Relaxed structures: Sc2AsSb

In Sc2AsSb, one Sb atom in 8 was replaced by Sn, Te or Bi. All runs used one cell of 32 atoms, in which the atoms and the lattice relaxed.

Sc2AsSb (P63/mmc), relaxed in PBEsol:
{"group": "P6_3/mmc", "cell": {"a": 3.929, "c": 13.262}, "sites": [["As", "2a", 0, 0, 0], ["Sb", "2c", "1/3", "2/3", 0.25], ["Sc", "4f", "1/3", "2/3", 0.6123]]}

Sn substituting for Sb in Sc2AsSb (P63/mmc), 1 in 8, relaxed in r2SCAN:
{"group": "P-6m2", "cell": {"a": 7.969, "c": 13.404}, "sites": [["As", "2h", "1/3", "2/3", 0.2513], ["As", "6n", 0.3337, 0.1669, 0.2507], ["Sb", "1f", "2/3", "1/3", 0.5], ["Sb", "3j", 0.5002, 0.0004, 0], ["Sb", "3k", 0.1666, 0.3333, 0.5], ["Sc", "2g", 0, 0, 0.3637], ["Sc", "2i", "2/3", "1/3", 0.1373], ["Sc", "6n", 0.1676, 0.3351, 0.139], ["Sc", "6n", 0.5004, 0.0008, 0.3641], ["Sn", "1a", 0, 0, 0]]}

Sn substituting for Sb in Sc2AsSb (P63/mmc), 1 in 8, relaxed in PBEsol:
{"group": "P-6m2", "cell": {"a": 7.823, "c": 13.375}, "sites": [["As", "2h", "1/3", "2/3", 0.2518], ["As", "6n", 0.3337, 0.1668, 0.2507], ["Sb", "1f", "2/3", "1/3", 0.5], ["Sb", "3j", 0.0002, 0.5001, 0], ["Sb", "3k", 0.1666, 0.3332, 0.5], ["Sc", "2g", 0, 0, 0.3621], ["Sc", "2i", "2/3", "1/3", 0.1376], ["Sc", "6n", 0.1681, 0.3362, 0.1401], ["Sc", "6n", 0.5006, 0.0012, 0.3627], ["Sn", "1a", 0, 0, 0]]}

Te substituting for Sb in Sc2AsSb (P63/mmc), 1 in 8, relaxed in r2SCAN:
{"group": "P-6m2", "cell": {"a": 7.997, "c": 13.292}, "sites": [["As", "2h", "1/3", "2/3", 0.2509], ["As", "6n", 0.3327, 0.1664, 0.2493], ["Sb", "1f", "2/3", "1/3", 0.5], ["Sb", "3j", 0.0011, 0.5005, 0], ["Sb", "3k", 0.1667, 0.3334, 0.5], ["Sc", "2g", 0, 0, 0.3632], ["Sc", "2i", "2/3", "1/3", 0.1364], ["Sc", "6n", 0.1688, 0.3375, 0.1384], ["Sc", "6n", 0.5004, 0.0008, 0.3637], ["Te", "1a", 0, 0, 0]]}

Te substituting for Sb in Sc2AsSb (P63/mmc), 1 in 8, relaxed in PBEsol:
{"group": "P-6m2", "cell": {"a": 7.877, "c": 13.197}, "sites": [["As", "2h", "1/3", "2/3", 0.2508], ["As", "6n", 0.3328, 0.1664, 0.2494], ["Sb", "1f", "2/3", "1/3", 0.5], ["Sb", "3j", 0.0009, 0.5004, 0], ["Sb", "3k", 0.1667, 0.3335, 0.5], ["Sc", "2g", 0, 0, 0.3623], ["Sc", "2i", "2/3", "1/3", 0.137], ["Sc", "6n", 0.1683, 0.3366, 0.1385], ["Sc", "6n", 0.5003, 0.0006, 0.3626], ["Te", "1a", 0, 0, 0]]}

Bi substituting for Sb in Sc2AsSb (P63/mmc), 1 in 8, relaxed in r2SCAN:
{"group": "P-6m2", "cell": {"a": 8.003, "c": 13.334}, "sites": [["As", "2h", "1/3", "2/3", 0.2517], ["As", "6n", 0.3335, 0.1668, 0.2502], ["Bi", "1a", 0, 0, 0], ["Sb", "1f", "2/3", "1/3", 0.5], ["Sb", "3j", 0.0004, 0.5002, 0], ["Sb", "3k", 0.1666, 0.3332, 0.5], ["Sc", "2g", 0, 0, 0.3635], ["Sc", "2i", "2/3", "1/3", 0.1368], ["Sc", "6n", 0.1684, 0.3369, 0.1384], ["Sc", "6n", 0.5005, 0.0009, 0.3639]]}

Bi substituting for Sb in Sc2AsSb (P63/mmc), 1 in 8, relaxed in PBEsol:
{"group": "P-6m2", "cell": {"a": 7.866, "c": 13.287}, "sites": [["As", "2h", "1/3", "2/3", 0.2522], ["As", "6n", 0.3334, 0.1667, 0.2502], ["Bi", "1a", 0, 0, 0], ["Sb", "1f", "2/3", "1/3", 0.5], ["Sb", "3j", 0.0004, 0.5002, 0], ["Sb", "3k", 0.1666, 0.3333, 0.5], ["Sc", "2g", 0, 0, 0.3625], ["Sc", "2i", "2/3", "1/3", 0.1378], ["Sc", "6n", 0.1687, 0.3374, 0.1398], ["Sc", "6n", 0.5006, 0.0012, 0.363]]}
